Crystal record: NaLi2TaO4 (C2/m)

NaLi2TaO4 was built from Li3TaO4 (C2/m) by replacing 33.3% of the Li by Na in an ordered pattern.

The geometry is from r2SCAN (our DFT code, 500 eV cutoff) under symmetry constraints. Single-point runs followed with the hybrid HSE06 (our DFT code). Values from PBEsol (our DFT code) follow a separate relaxation.

Computing times, on virtual CPUs of a shared AMD EPYC server
Method | k-points | One run
r2SCAN (our DFT code) | 9×9×5 | 64 s on 1 CPU
PBEsol (our DFT code) | 9×9×5 | 33 s on 1 CPU
v2-sregTM (VASP) | 9×9×5 | not given
r2SCAN+D3(BJ)-ATM (our DFT code) | 9×9×5 | 24 s on 1 CPU
B1WC (VASP) | 5×5×3 | not given
HSE06 (our DFT code) | 5×5×3 | 32 s on 1 CPU
HSE06+BSE (VASP) | 8×8×5 | not given
One run is the wall time to compute the 8-atom cell from scratch, at fixed geometry with those k-points, plus any analysis of its bands, orbitals and charges, which differs between methods. The time of a method with +BSE in its name includes its semilocal bands and screening, but not the run whose gap it borrows.

A static permittivity above about 25 can be sensitive to the pseudopotential for Ta. Programs then differ by 10 to 40%, and two that agree can share an error.

Property | r2SCAN | HSE06 | PBEsol
Band gap (eV) | 3.69 | 4.75 | 3.22
Formation energy (eV/atom) | −2.553 | n/a | −2.392
Volume per atom (Å³) | 10.73 | n/a | 10.87
Mean static permittivity | 39.2 | n/a | 32.6
Bulk modulus (GPa) | n/a | n/a | 53
Harmonic-mean electron mass (m_e) | n/a | n/a | 1.033

In r2SCAN the gap is indirect; the valence edge is mainly O p; the conduction edge is mainly Ta d. In VASP, PBEsol gives a mean static permittivity of 29.1 (while in our DFT code it gives 32.6). Local-orbital BLYP in the program SIESTA disagrees on the volume per atom, giving 11.94 Å³. Excitons were added by the Bethe-Salpeter equation (HSE06+BSE, in VASP), on r2SCAN bands moved rigidly to the gap of HSE06. In tests, such excitons' binding energies lay 10 to 90% above those of published calculations. The ions are held still. In a polar crystal their screening weakens the real binding, at times severalfold if it is well under 1 eV. The equation's k-mesh and limited bands can put its refractive index 5% off, or 10% near the absorption edge. HSE06's gap is often 1 to 3 eV too narrow in a wide-gap crystal, and about 1 eV in a thin film, which puts the excitons too low by as much, and an index up to 15% too high. In HSE06+BSE, the lowest direct exciton's binding energy is 1.38 eV, the lowest bright exciton's energy is 3.56 eV and the mean refractive index at 589 nm is 1.98. The binding energy counts from the smallest direct gap, and that exciton is dark or weak.

At 0 K, r2SCAN finds no imaginary vibration at the zone centre.

The crystal is monoclinic (C2/m). Its primitive cell in extended XYZ format, in Å:
8
Lattice="-5.4754 -0.0676 -0.3652 -4.5575 -3.0355 -0.3652 1.4672 0.4538 5.3696" pbc="T T T"
Na 0 0 0
Li -1.149 -0.355 4.153
Li -7.417 -2.294 0.486
O -0.438 -0.135 2.228
O -8.128 -2.514 2.412
O -3.559 -1.101 0.518
O -5.007 -1.549 4.121
Ta -4.283 -1.325 2.32